Crystal record: B5NAs2Sb2 (R3m)

This crystal was modelled from Ga5NAs2Sb2 (R3m; itself made from GaAs by substitution) by replacing Ga by B.

r2SCAN: meta-GGA DFT (our DFT code), gave the structure
MACE-MPA-0: machine-learned potential, relaxed for itself

Computing times, on virtual CPUs of a shared AMD EPYC server
Method | k-points | One run
r2SCAN (our DFT code) | 10×10×10 | 2.6 min on 1 CPU
MS1 (VASP) | 10×10×10 | not given
HSE06 (our DFT code) | 10×10×10 | 2 min on 16 CPUs
MACE-MPA-0 | n/a | under 1 s on 1 CPU
One run is the wall time to compute the 10-atom cell from scratch, at fixed geometry with those k-points, plus any analysis of its bands, orbitals and charges, which differs between methods.

A machine-learned potential finds that this structure, once disturbed, distorts and gains at least 222 meV per atom. The density of states is a broadened average over interpolated bands, and can be 20% or more from the value at the Fermi level itself.

Property | r2SCAN | MACE-MPA-0
Formation energy (eV/atom) | 0.381 | 0.406
Volume per atom (Å³) | 14.10 | 14.53
Density of states at E_F (states/eV per atom) | 0.05 | n/a

It has no band gap in r2SCAN. It has none in HSE06 either.

At 0 K, MACE-MPA-0 finds it unstable, with imaginary vibration at the zone centre (down to 315i cm⁻¹). In r2SCAN it is unstable against its elements.

The crystal is trigonal (R3m). Its primitive cell in JSON:
{"lattice_angstrom": [[3.4338, 0.0, 0.0], [-1.7169, -2.9737, 0.0], [0.0, 1.9825, -13.8105]], "species": ["N", "B", "B", "B", "B", "B", "As", "As", "Sb", "Sb"], "fractional": [[0.2451, 0.4901, 0.7352], [0.9988, 0.9976, 0.9963], [0.3979, 0.7958, 0.1938], [0.8074, 0.6148, 0.4222], [0.208, 0.4161, 0.6241], [0.5905, 0.1809, 0.7714], [0.0482, 0.0964, 0.1446], [0.8566, 0.7131, 0.5697], [0.4529, 0.9058, 0.3586], [0.6447, 0.2894, 0.9341]]}